Relaxed structures: ZnHgTe2

In ZnHgTe2, every Hg atom was replaced by Be, Mg or Cd. Each began in the structure of ZnHgTe2, and the atoms and the lattice relaxed within its symmetry.

ZnCdTe2 (P-4m2), held on the lattice of ZnHgTe2, relaxed in PBEsol (GPAW):
{"group": "P-4m2", "cell": {"a": 4.431, "c": 6.311}, "sites": [["Cd", "1c", 0.5, 0.5, 0.5], ["Te", "2g", 0, 0.5, 0.2306], ["Zn", "1a", 0, 0, 0]]}
